Relaxed structures: RbCuF3

Films of RbCuF3 with (100) faces were cut to different thicknesses. Each has the bulk's composition, and bare surfaces. The in-plane lattice was held at the bulk's, and all atoms relaxed.

The (100) surface of RbCuF3 (I4/mcm), 5.9 Å film, relaxed in r2SCAN:
20
Lattice="5.9384 0 0 0 7.9082 0 0 0 18.623" pbc="T T F"
F 1.441 0 6.668
F 4.498 3.954 6.668
Rb 2.969 1.977 7.728
Rb 2.969 5.931 7.728
Cu 0.083 0 7.861
F 0 1.977 7.858
Cu 5.856 3.954 7.861
F 0 5.931 7.858
F 4.566 0 8.999
F 1.373 3.954 8.999
F 1.597 0 9.624
F 4.342 3.954 9.624
Cu 3.052 0 10.762
F 2.969 1.977 10.765
Cu 2.886 3.954 10.762
F 2.969 5.931 10.765
Rb 0 1.977 10.895
Rb 0 5.931 10.895
F 4.41 0 11.955
F 1.528 3.954 11.955

The (100) surface of RbCuF3 (I4/mcm), 5.9 Å film, relaxed in PBEsol:
20
Lattice="5.8883 0 0 0 7.9429 0 0 0 18.623" pbc="T T F"
F 1.458 0 6.673
F 4.431 3.971 6.673
Rb 2.944 1.986 7.738
Rb 2.944 5.957 7.738
F 0 1.986 7.842
F 0 5.957 7.842
Cu 0.089 0 7.851
Cu 5.799 3.971 7.851
F 4.518 0 8.975
F 1.37 3.971 8.975
F 1.574 0 9.648
F 4.314 3.971 9.648
Cu 3.033 0 10.772
F 2.944 1.986 10.781
Cu 2.855 3.971 10.772
F 2.944 5.957 10.781
Rb 0 1.986 10.885
Rb 0 5.957 10.885
F 4.402 0 11.95
F 1.487 3.971 11.95

The (100) surface of RbCuF3 (I4/mcm), 8.8 Å film, relaxed in r2SCAN:
30
Lattice="5.9384 0 0 0 7.9082 0 0 0 21.5672" pbc="T T F"
F 1.422 0 6.612
F 4.516 3.954 6.612
Rb 2.969 1.977 7.695
Rb 2.969 5.931 7.695
Cu 0.084 0 7.827
F 0 1.977 7.81
Cu 5.854 3.954 7.827
F 0 5.931 7.81
F 4.588 0 9.002
F 1.351 3.954 9.002
F 1.626 0 9.497
F 4.312 3.954 9.497
Cu 2.969 0 10.784
Rb 0 1.977 10.784
F 2.969 1.977 10.784
Cu 2.969 3.954 10.784
Rb 0 5.931 10.784
F 2.969 5.931 10.784
F 4.312 0 12.07
F 1.626 3.954 12.07
F 1.351 0 12.565
F 4.588 3.954 12.565
Cu 5.854 0 13.74
Cu 0.084 3.954 13.74
F 0 1.977 13.757
F 0 5.931 13.757
Rb 2.969 1.977 13.873
Rb 2.969 5.931 13.873
F 4.516 0 14.955
F 1.422 3.954 14.955

The (100) surface of RbCuF3 (I4/mcm), 8.8 Å film, relaxed in PBEsol:
30
Lattice="5.8883 0 0 0 7.9429 0 0 0 21.5672" pbc="T T F"
F 1.432 0 6.617
F 4.457 3.971 6.617
Rb 2.944 1.986 7.697
Rb 2.944 5.957 7.697
Cu 0.089 0 7.827
F 0 1.986 7.806
Cu 5.799 3.971 7.827
F 0 5.957 7.806
F 4.537 0 8.992
F 1.351 3.971 8.992
F 1.598 0 9.509
F 4.29 3.971 9.509
Cu 2.944 0 10.784
Rb 0 1.986 10.784
F 2.944 1.986 10.784
Cu 2.944 3.971 10.784
Rb 0 5.957 10.784
F 2.944 5.957 10.784
F 4.29 0 12.058
F 1.598 3.971 12.058
F 1.351 0 12.576
F 4.537 3.971 12.576
Cu 5.799 0 13.74
Cu 0.089 3.971 13.74
F 0 1.986 13.761
F 0 5.957 13.761
Rb 2.944 1.986 13.87
Rb 2.944 5.957 13.87
F 4.457 0 14.95
F 1.432 3.971 14.95

The (100) surface of RbCuF3 (I4/mcm), 11.8 Å film, relaxed in r2SCAN:
40
Lattice="5.9384 0 0 0 7.9082 0 0 0 24.5115" pbc="T T F"
F 1.416 0 6.593
F 4.522 3.954 6.593
Rb 2.969 1.977 7.676
Rb 2.969 5.931 7.676
Cu 0.088 0 7.817
F 0 1.977 7.797
Cu 5.851 3.954 7.817
F 0 5.931 7.797
F 4.594 0 8.998
F 1.345 3.954 8.998
F 1.644 0 9.46
F 4.294 3.954 9.46
Cu 2.972 0 10.77
Rb 0 1.977 10.759
F 2.969 1.977 10.756
Cu 2.966 3.954 10.77
Rb 0 5.931 10.759
F 2.969 5.931 10.756
F 4.315 0 12.077
F 1.623 3.954 12.077
F 1.346 0 12.435
F 4.593 3.954 12.435
Cu 0.003 0 13.742
Cu 5.936 3.954 13.742
F 0 1.977 13.755
Rb 2.969 1.977 13.752
F 0 5.931 13.755
Rb 2.969 5.931 13.752
F 4.613 0 15.051
F 1.325 3.954 15.051
F 1.625 0 15.514
F 4.314 3.954 15.514
Cu 3.057 0 16.695
F 2.969 1.977 16.714
Cu 2.882 3.954 16.695
F 2.969 5.931 16.714
Rb 0 1.977 16.836
Rb 0 5.931 16.836
F 4.386 0 17.919
F 1.553 3.954 17.919

The (100) surface of RbCuF3 (I4/mcm), 11.8 Å film, relaxed in PBEsol:
40
Lattice="5.8883 0 0 0 7.9429 0 0 0 24.5115" pbc="T T F"
F 1.426 0 6.607
F 4.462 3.971 6.607
Rb 2.944 1.986 7.688
Rb 2.944 5.957 7.688
Cu 0.093 0 7.829
F 0 1.986 7.803
Cu 5.795 3.971 7.829
F 0 5.957 7.803
F 4.545 0 9.003
F 1.343 3.971 9.003
F 1.621 0 9.476
F 4.268 3.971 9.476
Cu 2.949 0 10.781
Rb 0 1.986 10.758
F 2.944 1.986 10.767
Cu 2.939 3.971 10.781
Rb 0 5.957 10.758
F 2.944 5.957 10.767
F 4.297 0 12.08
F 1.591 3.971 12.08
F 1.353 0 12.431
F 4.535 3.971 12.431
Cu 0.005 0 13.731
F 0 1.986 13.745
Cu 5.883 3.971 13.731
F 0 5.957 13.745
Rb 2.944 1.986 13.753
Rb 2.944 5.957 13.753
F 4.565 0 15.035
F 1.324 3.971 15.035
F 1.601 0 15.508
F 4.287 3.971 15.508
Cu 3.038 0 16.683
F 2.944 1.986 16.708
Cu 2.851 3.971 16.683
F 2.944 5.957 16.708
Rb 0 1.986 16.824
Rb 0 5.957 16.824
F 4.37 0 17.904
F 1.518 3.971 17.904
